Relaxed structures: Sn3GeO8

One point defect at a time was put into Sn3GeO8: Sn vacancy (site 1 of 3); Sn vacancy (site 2 of 3); Ge interstitial. The perfect cell has 36 atoms. Its lattice was held, and the atoms relaxed.

Sn3GeO8 (Cm), relaxed in r2SCAN:
{"group": "Cm", "cell": {"a": 14.576, "b": 3.117, "c": 10.349, "beta": 133.89}, "sites": [["Ge", "2a", 0.3331, 0.5, 0.4817], ["O", "2a", 0.0426, 0.5, 0.3797], ["O", "2a", 0.1501, 0, 0.9508], ["O", "2a", 0.1632, 0, 0.704], ["O", "2a", 0.2185, 0, 0.3662], ["O", "2a", 0.299, 0.5, 0.6287], ["O", "2a", 0.3409, 0.5, 0.053], ["O", "2a", 0.343, 0.5, 0.3134], ["O", "2a", 0.4497, 0, 0.6075], ["Sn", "2a", 0.1431, 0.5, 0.8143], ["Sn", "2a", 0.1694, 0, 0.5133], ["Sn", "2a", 0.3474, 0, 0.1873]]}

Sn3GeO8 (Cm), relaxed in PBEsol:
{"group": "Cm", "cell": {"a": 14.627, "b": 3.124, "c": 10.389, "beta": 133.96}, "sites": [["Ge", "2a", 0.3331, 0.5, 0.4822], ["O", "2a", 0.0425, 0.5, 0.3793], ["O", "2a", 0.1492, 0, 0.9502], ["O", "2a", 0.1639, 0, 0.7047], ["O", "2a", 0.2182, 0, 0.3656], ["O", "2a", 0.2995, 0.5, 0.6303], ["O", "2a", 0.3416, 0.5, 0.0532], ["O", "2a", 0.3426, 0.5, 0.3128], ["O", "2a", 0.4496, 0, 0.6077], ["Sn", "2a", 0.1434, 0.5, 0.8142], ["Sn", "2a", 0.1693, 0, 0.5131], ["Sn", "2a", 0.3469, 0, 0.1868]]}

A neutral Sn vacancy (site 1 of 3) in Sn3GeO8 (Cm), 36-atom cell, spin-polarized, relaxed in r2SCAN:
35
Lattice="-0.0562 -4.6748 7.288 0.0562 -4.6748 -7.288 7.4586 -4.6748 -0.0562" pbc="T T T"
Sn 3.844 -7.791 -6.052
O 2.854 -6.23 -5.177
O 0.318 -4.759 -4.736
O 5.255 -7.791 -4.582
Sn 1.48 -6.174 -3.647
Sn 6.086 -9.335 -3.482
Sn 6.086 -6.248 -3.482
O 2.473 -4.683 -2.801
O 2.389 -7.791 -2.722
O 7.136 -10.862 -2.591
O 7.028 -7.791 -2.556
O 4.571 -9.329 -2.121
O 4.571 -6.254 -2.121
Ge 3.581 -4.651 -1.397
Ge 3.592 -7.791 -1.343
O 2.721 -3.117 -0.555
O 2.728 -9.322 -0.512
O 2.728 -6.26 -0.512
O 4.666 -10.914 0.18
O 4.695 -7.791 0.221
O 4.666 -4.669 0.18
Sn 3.83 -9.366 1.255
Sn 3.83 -6.216 1.255
O 2.7 -7.791 2.072
O 2.797 -4.677 2.111
O 0.262 -6.148 2.552
O 5.24 -9.335 2.728
O 5.24 -6.248 2.728
O 0.42 -3.117 2.78
Sn 1.424 -4.734 3.641
Sn 6.097 -7.791 3.842
O 2.417 -6.225 4.487
O 7.08 -9.396 4.697
O 4.557 -7.791 5.174
Ge 3.525 -6.257 5.891

A neutral Sn vacancy (site 1 of 3) in Sn3GeO8 (Cm), 36-atom cell, spin-polarized, relaxed in PBEsol:
35
Lattice="-0.0506 -4.686 7.3132 0.0506 -4.686 -7.3132 7.4789 -4.686 -0.0506" pbc="T T T"
Sn 3.831 -7.81 -6.053
O 2.822 -6.245 -5.202
O 0.344 -4.716 -4.67
O 5.237 -7.81 -4.586
Sn 1.448 -6.174 -3.669
Sn 6.12 -9.357 -3.521
Sn 6.12 -6.263 -3.521
O 2.381 -7.81 -2.752
O 2.521 -4.704 -2.811
O 7.135 -10.905 -2.573
O 7.094 -7.81 -2.618
O 4.594 -9.361 -2.129
O 4.594 -6.259 -2.129
Ge 3.586 -7.81 -1.368
Ge 3.614 -4.674 -1.376
O 2.725 -3.124 -0.558
O 2.727 -9.362 -0.54
O 2.727 -6.258 -0.54
O 4.673 -10.93 0.211
O 4.703 -7.81 0.174
O 4.673 -4.69 0.211
Sn 3.795 -9.364 1.28
Sn 3.795 -6.256 1.28
O 2.791 -7.81 2.093
O 2.772 -4.689 2.111
O 0.294 -6.218 2.643
O 5.262 -9.363 2.724
O 5.262 -6.257 2.724
O 0.409 -3.124 2.775
Sn 1.397 -4.76 3.644
Sn 6.099 -7.81 3.838
O 2.47 -6.23 4.502
O 7.084 -9.401 4.74
O 4.585 -7.81 5.221
Ge 3.563 -6.26 5.937

A neutral Sn vacancy (site 2 of 3) in Sn3GeO8 (Cm), 36-atom cell, spin-polarized, relaxed in r2SCAN:
35
Lattice="-0.0562 -4.6748 7.288 0.0562 -4.6748 -7.288 7.4586 -4.6748 -0.0562" pbc="T T T"
Sn 3.827 -7.727 -5.984
O 2.951 -6.238 -5.068
O 5.31 -7.804 -4.585
O 0.432 -4.675 -4.596
Sn 1.462 -6.225 -3.762
Sn 6.124 -9.35 -3.49
Sn 6.09 -6.259 -3.486
O 2.29 -7.821 -2.674
O 2.313 -4.675 -2.657
O 7.126 -10.908 -2.608
O 7.126 -7.791 -2.608
O 4.514 -9.35 -2.189
O 4.54 -6.242 -2.143
Ge 3.596 -7.785 -1.399
Ge 3.544 -4.675 -1.308
O 2.709 -9.35 -0.551
O 2.73 -6.284 -0.507
O 2.73 -3.065 -0.507
O 4.827 -10.997 0.03
O 4.827 -7.702 0.03
O 4.612 -4.675 0.228
Sn 3.771 -6.297 1.304
O 2.802 -4.675 2.143
O 2.895 -7.786 2.22
O 5.277 -9.35 2.64
O 0.348 -6.231 2.688
O 5.253 -6.22 2.702
O 0.348 -3.118 2.688
Sn 1.406 -7.8 3.526
Sn 1.342 -4.675 3.545
Sn 6.034 -7.766 3.802
O 2.234 -6.203 4.613
O 7.023 -9.35 4.672
O 4.484 -7.783 5.145
Ge 3.54 -6.24 5.889

A neutral Sn vacancy (site 2 of 3) in Sn3GeO8 (Cm), 36-atom cell, spin-polarized, relaxed in PBEsol:
35
Lattice="-0.0506 -4.686 7.3132 0.0506 -4.686 -7.3132 7.4789 -4.686 -0.0506" pbc="T T T"
Sn 3.865 -7.733 -6.036
O 2.955 -6.263 -5.047
O 5.338 -7.811 -4.626
O 0.435 -4.686 -4.616
Sn 1.437 -6.246 -3.735
Sn 6.124 -9.372 -3.52
Sn 6.096 -6.249 -3.515
O 2.303 -7.83 -2.685
O 2.289 -4.686 -2.657
O 7.117 -10.942 -2.613
O 7.117 -7.802 -2.613
O 4.533 -9.372 -2.231
O 4.541 -6.248 -2.151
Ge 3.61 -7.842 -1.377
Ge 3.58 -4.686 -1.34
O 2.782 -9.372 -0.535
O 2.721 -6.274 -0.514
O 2.721 -3.098 -0.514
O 4.756 -10.97 0.066
O 4.756 -7.774 0.066
O 4.655 -4.686 0.209
Sn 3.814 -6.325 1.277
O 2.849 -4.686 2.134
O 2.905 -7.795 2.266
O 5.254 -9.372 2.744
O 0.373 -6.249 2.685
O 5.287 -6.247 2.687
O 0.373 -3.123 2.685
Sn 1.381 -4.686 3.541
Sn 1.386 -7.812 3.578
Sn 6.045 -7.809 3.798
O 2.252 -6.228 4.628
O 7.089 -9.372 4.703
O 4.491 -7.81 5.162
Ge 3.559 -6.216 5.936
